Relaxed structures: Rh3PtNi2Al6

Biaxial strain was applied to Rh3PtNi2Al6 in the (001) plane. Positive strain is tensile. The atoms and the rest of the lattice relaxed, so that the only stress is the imposed one.

Rh3PtNi2Al6 (P4mm), relaxed in PBEsol (GPAW):
{"group": "P4mm", "cell": {"a": 2.95, "c": 17.898}, "sites": [["Al", "1b", 0.5, 0.5, 0.0768], ["Al", "1b", 0.5, 0.5, 0.2468], ["Al", "1b", 0.5, 0.5, 0.4299], ["Al", "1b", 0.5, 0.5, 0.5847], ["Al", "1b", 0.5, 0.5, 0.7539], ["Al", "1b", 0.5, 0.5, 0.9077], ["Ni", "1a", 0, 0, 0.5074], ["Ni", "1a", 0, 0, 0.8312], ["Pt", "1a", 0, 0, 0.3376], ["Rh", "1a", 0, 0, 0.162], ["Rh", "1a", 0, 0, 0.67], ["Rh", "1a", 0, 0, 0.9921]]}

Rh3PtNi2Al6 (P4mm), relaxed in AM05 (VASP):
{"group": "P4mm", "cell": {"a": 2.942, "c": 17.833}, "sites": [["Al", "1b", 0.5, 0.5, 0.0769], ["Al", "1b", 0.5, 0.5, 0.2466], ["Al", "1b", 0.5, 0.5, 0.4295], ["Al", "1b", 0.5, 0.5, 0.5848], ["Al", "1b", 0.5, 0.5, 0.7539], ["Al", "1b", 0.5, 0.5, 0.908], ["Ni", "1a", 0, 0, 0.5073], ["Ni", "1a", 0, 0, 0.8314], ["Pt", "1a", 0, 0, 0.3372], ["Rh", "1a", 0, 0, 0.162], ["Rh", "1a", 0, 0, 0.6701], ["Rh", "1a", 0, 0, 0.9924]]}

Rh3PtNi2Al6 (P4mm), relaxed in r2SCAN+rVV10 (our DFT code):
{"group": "P4mm", "cell": {"a": 2.945, "c": 17.787}, "sites": [["Al", "1b", 0.5, 0.5, 0.0767], ["Al", "1b", 0.5, 0.5, 0.2465], ["Al", "1b", 0.5, 0.5, 0.4297], ["Al", "1b", 0.5, 0.5, 0.5848], ["Al", "1b", 0.5, 0.5, 0.7541], ["Al", "1b", 0.5, 0.5, 0.9078], ["Ni", "1a", 0, 0, 0.5076], ["Ni", "1a", 0, 0, 0.8315], ["Pt", "1a", 0, 0, 0.3371], ["Rh", "1a", 0, 0, 0.1617], ["Rh", "1a", 0, 0, 0.6704], ["Rh", "1a", 0, 0, 0.9921]]}

Rh3PtNi2Al6 (P4mm), -0.75% biaxial strain in the (001) plane, relaxed in r2SCAN (our DFT code):
{"group": "P4mm", "cell": {"a": 2.931, "c": 18.032}, "sites": [["Al", "1b", 0.5, 0.5, 0.0762], ["Al", "1b", 0.5, 0.5, 0.246], ["Al", "1b", 0.5, 0.5, 0.4306], ["Al", "1b", 0.5, 0.5, 0.5853], ["Al", "1b", 0.5, 0.5, 0.7539], ["Al", "1b", 0.5, 0.5, 0.9076], ["Ni", "1a", 0, 0, 0.5083], ["Ni", "1a", 0, 0, 0.8311], ["Pt", "1a", 0, 0, 0.3376], ["Rh", "1a", 0, 0, 0.1613], ["Rh", "1a", 0, 0, 0.6702], ["Rh", "1a", 0, 0, 0.9918]]}

Rh3PtNi2Al6 (P4mm), -0.75% biaxial strain in the (001) plane, relaxed in PBEsol (GPAW):
{"group": "P4mm", "cell": {"a": 2.928, "c": 18.122}, "sites": [["Al", "1b", 0.5, 0.5, 0.0765], ["Al", "1b", 0.5, 0.5, 0.2463], ["Al", "1b", 0.5, 0.5, 0.4307], ["Al", "1b", 0.5, 0.5, 0.585], ["Al", "1b", 0.5, 0.5, 0.7537], ["Al", "1b", 0.5, 0.5, 0.9075], ["Ni", "1a", 0, 0, 0.5079], ["Ni", "1a", 0, 0, 0.8308], ["Pt", "1a", 0, 0, 0.3381], ["Rh", "1a", 0, 0, 0.1618], ["Rh", "1a", 0, 0, 0.6696], ["Rh", "1a", 0, 0, 0.992]]}

Rh3PtNi2Al6 (P4mm), -0.75% biaxial strain in the (001) plane, relaxed in AM05 (VASP):
{"group": "P4mm", "cell": {"a": 2.92, "c": 18.055}, "sites": [["Al", "1b", 0.5, 0.5, 0.0766], ["Al", "1b", 0.5, 0.5, 0.2462], ["Al", "1b", 0.5, 0.5, 0.4303], ["Al", "1b", 0.5, 0.5, 0.5851], ["Al", "1b", 0.5, 0.5, 0.7537], ["Al", "1b", 0.5, 0.5, 0.9079], ["Ni", "1a", 0, 0, 0.5078], ["Ni", "1a", 0, 0, 0.831], ["Pt", "1a", 0, 0, 0.3377], ["Rh", "1a", 0, 0, 0.1617], ["Rh", "1a", 0, 0, 0.6697], ["Rh", "1a", 0, 0, 0.9923]]}

Rh3PtNi2Al6 (P4mm), -0.75% biaxial strain in the (001) plane, relaxed in r2SCAN+rVV10 (our DFT code):
{"group": "P4mm", "cell": {"a": 2.923, "c": 18.003}, "sites": [["Al", "1b", 0.5, 0.5, 0.0763], ["Al", "1b", 0.5, 0.5, 0.246], ["Al", "1b", 0.5, 0.5, 0.4306], ["Al", "1b", 0.5, 0.5, 0.5853], ["Al", "1b", 0.5, 0.5, 0.7539], ["Al", "1b", 0.5, 0.5, 0.9076], ["Ni", "1a", 0, 0, 0.5082], ["Ni", "1a", 0, 0, 0.8311], ["Pt", "1a", 0, 0, 0.3376], ["Rh", "1a", 0, 0, 0.1614], ["Rh", "1a", 0, 0, 0.6702], ["Rh", "1a", 0, 0, 0.9919]]}

Rh3PtNi2Al6 (P4mm), -1.5% biaxial strain in the (001) plane, relaxed in r2SCAN (our DFT code):
{"group": "P4mm", "cell": {"a": 2.909, "c": 18.248}, "sites": [["Al", "1b", 0.5, 0.5, 0.0761], ["Al", "1b", 0.5, 0.5, 0.2456], ["Al", "1b", 0.5, 0.5, 0.4313], ["Al", "1b", 0.5, 0.5, 0.5855], ["Al", "1b", 0.5, 0.5, 0.7537], ["Al", "1b", 0.5, 0.5, 0.9076], ["Ni", "1a", 0, 0, 0.5086], ["Ni", "1a", 0, 0, 0.8307], ["Pt", "1a", 0, 0, 0.338], ["Rh", "1a", 0, 0, 0.1612], ["Rh", "1a", 0, 0, 0.6698], ["Rh", "1a", 0, 0, 0.9919]]}

Rh3PtNi2Al6 (P4mm), -1.5% biaxial strain in the (001) plane, relaxed in PBEsol (GPAW):
{"group": "P4mm", "cell": {"a": 2.906, "c": 18.341}, "sites": [["Al", "1b", 0.5, 0.5, 0.0763], ["Al", "1b", 0.5, 0.5, 0.2459], ["Al", "1b", 0.5, 0.5, 0.4313], ["Al", "1b", 0.5, 0.5, 0.5852], ["Al", "1b", 0.5, 0.5, 0.7535], ["Al", "1b", 0.5, 0.5, 0.9076], ["Ni", "1a", 0, 0, 0.5083], ["Ni", "1a", 0, 0, 0.8305], ["Pt", "1a", 0, 0, 0.3384], ["Rh", "1a", 0, 0, 0.1616], ["Rh", "1a", 0, 0, 0.6694], ["Rh", "1a", 0, 0, 0.992]]}

Rh3PtNi2Al6 (P4mm), -1.5% biaxial strain in the (001) plane, relaxed in AM05 (VASP):
{"group": "P4mm", "cell": {"a": 2.898, "c": 18.275}, "sites": [["Al", "1b", 0.5, 0.5, 0.0764], ["Al", "1b", 0.5, 0.5, 0.2457], ["Al", "1b", 0.5, 0.5, 0.431], ["Al", "1b", 0.5, 0.5, 0.5853], ["Al", "1b", 0.5, 0.5, 0.7534], ["Al", "1b", 0.5, 0.5, 0.9079], ["Ni", "1a", 0, 0, 0.5083], ["Ni", "1a", 0, 0, 0.8307], ["Pt", "1a", 0, 0, 0.338], ["Rh", "1a", 0, 0, 0.1615], ["Rh", "1a", 0, 0, 0.6694], ["Rh", "1a", 0, 0, 0.9923]]}

Rh3PtNi2Al6 (P4mm), -1.5% biaxial strain in the (001) plane, relaxed in r2SCAN+rVV10 (our DFT code):
{"group": "P4mm", "cell": {"a": 2.901, "c": 18.218}, "sites": [["Al", "1b", 0.5, 0.5, 0.0761], ["Al", "1b", 0.5, 0.5, 0.2456], ["Al", "1b", 0.5, 0.5, 0.4313], ["Al", "1b", 0.5, 0.5, 0.5855], ["Al", "1b", 0.5, 0.5, 0.7537], ["Al", "1b", 0.5, 0.5, 0.9076], ["Ni", "1a", 0, 0, 0.5086], ["Ni", "1a", 0, 0, 0.8307], ["Pt", "1a", 0, 0, 0.338], ["Rh", "1a", 0, 0, 0.1612], ["Rh", "1a", 0, 0, 0.6698], ["Rh", "1a", 0, 0, 0.9919]]}

Rh3PtNi2Al6 (P4mm), -2.25% biaxial strain in the (001) plane, relaxed in r2SCAN (our DFT code):
{"group": "P4mm", "cell": {"a": 2.887, "c": 18.466}, "sites": [["Al", "1b", 0.5, 0.5, 0.076], ["Al", "1b", 0.5, 0.5, 0.2451], ["Al", "1b", 0.5, 0.5, 0.432], ["Al", "1b", 0.5, 0.5, 0.5857], ["Al", "1b", 0.5, 0.5, 0.7534], ["Al", "1b", 0.5, 0.5, 0.9076], ["Ni", "1a", 0, 0, 0.509], ["Ni", "1a", 0, 0, 0.8304], ["Pt", "1a", 0, 0, 0.3383], ["Rh", "1a", 0, 0, 0.161], ["Rh", "1a", 0, 0, 0.6696], ["Rh", "1a", 0, 0, 0.9918]]}

Rh3PtNi2Al6 (P4mm), -2.25% biaxial strain in the (001) plane, relaxed in PBEsol (GPAW):
{"group": "P4mm", "cell": {"a": 2.884, "c": 18.563}, "sites": [["Al", "1b", 0.5, 0.5, 0.0762], ["Al", "1b", 0.5, 0.5, 0.2455], ["Al", "1b", 0.5, 0.5, 0.4319], ["Al", "1b", 0.5, 0.5, 0.5854], ["Al", "1b", 0.5, 0.5, 0.7533], ["Al", "1b", 0.5, 0.5, 0.9076], ["Ni", "1a", 0, 0, 0.5087], ["Ni", "1a", 0, 0, 0.8303], ["Pt", "1a", 0, 0, 0.3386], ["Rh", "1a", 0, 0, 0.1614], ["Rh", "1a", 0, 0, 0.6693], ["Rh", "1a", 0, 0, 0.9919]]}

Rh3PtNi2Al6 (P4mm), -2.25% biaxial strain in the (001) plane, relaxed in AM05 (VASP):
{"group": "P4mm", "cell": {"a": 2.876, "c": 18.497}, "sites": [["Al", "1b", 0.5, 0.5, 0.0763], ["Al", "1b", 0.5, 0.5, 0.2453], ["Al", "1b", 0.5, 0.5, 0.4316], ["Al", "1b", 0.5, 0.5, 0.5855], ["Al", "1b", 0.5, 0.5, 0.7532], ["Al", "1b", 0.5, 0.5, 0.9079], ["Ni", "1a", 0, 0, 0.5087], ["Ni", "1a", 0, 0, 0.8304], ["Pt", "1a", 0, 0, 0.3383], ["Rh", "1a", 0, 0, 0.1613], ["Rh", "1a", 0, 0, 0.6693], ["Rh", "1a", 0, 0, 0.9922]]}

Rh3PtNi2Al6 (P4mm), -2.25% biaxial strain in the (001) plane, relaxed in r2SCAN+rVV10 (our DFT code):
{"group": "P4mm", "cell": {"a": 2.879, "c": 18.437}, "sites": [["Al", "1b", 0.5, 0.5, 0.076], ["Al", "1b", 0.5, 0.5, 0.2452], ["Al", "1b", 0.5, 0.5, 0.4319], ["Al", "1b", 0.5, 0.5, 0.5856], ["Al", "1b", 0.5, 0.5, 0.7535], ["Al", "1b", 0.5, 0.5, 0.9076], ["Ni", "1a", 0, 0, 0.509], ["Ni", "1a", 0, 0, 0.8304], ["Pt", "1a", 0, 0, 0.3383], ["Rh", "1a", 0, 0, 0.161], ["Rh", "1a", 0, 0, 0.6696], ["Rh", "1a", 0, 0, 0.9918]]}

Rh3PtNi2Al6 (P4mm), -2.25% biaxial strain in the (001) plane, other dimensions held, relaxed in r2SCAN (our DFT code):
{"group": "P4mm", "cell": {"a": 2.887, "c": 17.812}, "sites": [["Al", "1b", 0.5, 0.5, 0.076], ["Al", "1b", 0.5, 0.5, 0.2461], ["Al", "1b", 0.5, 0.5, 0.4312], ["Al", "1b", 0.5, 0.5, 0.5852], ["Al", "1b", 0.5, 0.5, 0.7541], ["Al", "1b", 0.5, 0.5, 0.9071], ["Ni", "1a", 0, 0, 0.5084], ["Ni", "1a", 0, 0, 0.8309], ["Pt", "1a", 0, 0, 0.3381], ["Rh", "1a", 0, 0, 0.1613], ["Rh", "1a", 0, 0, 0.6701], ["Rh", "1a", 0, 0, 0.9916]]}

Rh3PtNi2Al6 (P4mm), -2.25% biaxial strain in the (001) plane, other dimensions held, relaxed in PBEsol (GPAW):
{"group": "P4mm", "cell": {"a": 2.884, "c": 17.901}, "sites": [["Al", "1b", 0.5, 0.5, 0.0762], ["Al", "1b", 0.5, 0.5, 0.2464], ["Al", "1b", 0.5, 0.5, 0.4313], ["Al", "1b", 0.5, 0.5, 0.5849], ["Al", "1b", 0.5, 0.5, 0.7539], ["Al", "1b", 0.5, 0.5, 0.907], ["Ni", "1a", 0, 0, 0.5081], ["Ni", "1a", 0, 0, 0.8306], ["Pt", "1a", 0, 0, 0.3385], ["Rh", "1a", 0, 0, 0.1617], ["Rh", "1a", 0, 0, 0.6696], ["Rh", "1a", 0, 0, 0.9917]]}

Rh3PtNi2Al6 (P4mm), -2.25% biaxial strain in the (001) plane, other dimensions held, relaxed in AM05 (VASP):
{"group": "P4mm", "cell": {"a": 2.876, "c": 17.835}, "sites": [["Al", "1b", 0.5, 0.5, 0.0763], ["Al", "1b", 0.5, 0.5, 0.2463], ["Al", "1b", 0.5, 0.5, 0.431], ["Al", "1b", 0.5, 0.5, 0.585], ["Al", "1b", 0.5, 0.5, 0.7539], ["Al", "1b", 0.5, 0.5, 0.9073], ["Ni", "1a", 0, 0, 0.508], ["Ni", "1a", 0, 0, 0.8308], ["Pt", "1a", 0, 0, 0.3381], ["Rh", "1a", 0, 0, 0.1616], ["Rh", "1a", 0, 0, 0.6697], ["Rh", "1a", 0, 0, 0.9919]]}

Rh3PtNi2Al6 (P4mm), -2.25% biaxial strain in the (001) plane, other dimensions held, relaxed in r2SCAN+rVV10 (our DFT code):
{"group": "P4mm", "cell": {"a": 2.879, "c": 17.787}, "sites": [["Al", "1b", 0.5, 0.5, 0.0761], ["Al", "1b", 0.5, 0.5, 0.2461], ["Al", "1b", 0.5, 0.5, 0.4313], ["Al", "1b", 0.5, 0.5, 0.5851], ["Al", "1b", 0.5, 0.5, 0.7541], ["Al", "1b", 0.5, 0.5, 0.9071], ["Ni", "1a", 0, 0, 0.5084], ["Ni", "1a", 0, 0, 0.8309], ["Pt", "1a", 0, 0, 0.3381], ["Rh", "1a", 0, 0, 0.1613], ["Rh", "1a", 0, 0, 0.6701], ["Rh", "1a", 0, 0, 0.9916]]}
